Relaxed structures: Mn2PdNi

Films of Mn2PdNi with (110) faces were cut to different thicknesses. Each has the bulk's composition, and bare surfaces. Indices refer to the conventional cell of the ordered crystal (P4/mmm). The in-plane lattice was held at the bulk's, and all atoms relaxed.

The (110) surface of Mn2PdNi (P4/mmm), 4.1 Å film, spin-polarized, relaxed in PBEsol:
8
Lattice="6.382 0 0 0 4.0517 0 0 0 15.0313" pbc="T T F"
Mn 1.705 2.026 6.454
Mn 4.677 2.026 6.454
Pd 0 0 6.563
Ni 3.191 0 6.701
Ni 3.191 2.026 8.33
Pd 0 2.026 8.468
Mn 1.705 0 8.577
Mn 4.677 0 8.577

The (110) surface of Mn2PdNi (P4/mmm), 6.1 Å film, spin-polarized, relaxed in PBEsol:
12
Lattice="6.382 0 0 0 4.0517 0 0 0 17.0626" pbc="T T F"
Pd 0 0 6.536
Mn 1.743 2.026 6.464
Mn 4.639 2.026 6.464
Ni 3.191 0 6.693
Mn 1.684 0 8.531
Mn 4.698 0 8.531
Pd 0 2.026 8.531
Ni 3.191 2.026 8.531
Ni 3.191 0 10.369
Pd 0 0 10.526
Mn 1.743 2.026 10.599
Mn 4.639 2.026 10.599

The (110) surface of Mn2PdNi (P4/mmm), 8.1 Å film, spin-polarized, relaxed in PBEsol:
16
Lattice="6.382 0 0 0 4.0517 0 0 0 19.0938" pbc="T T F"
Mn 1.76 2.026 6.456
Mn 4.622 2.026 6.456
Pd 0 0 6.559
Ni 3.191 0 6.705
Mn 1.706 0 8.539
Mn 4.676 0 8.539
Pd 0 2.026 8.509
Ni 3.191 2.026 8.543
Pd 0 0 10.585
Ni 3.191 0 10.551
Mn 1.706 2.026 10.555
Mn 4.676 2.026 10.555
Ni 3.191 2.026 12.388
Pd 0 2.026 12.535
Mn 1.76 0 12.638
Mn 4.622 0 12.638
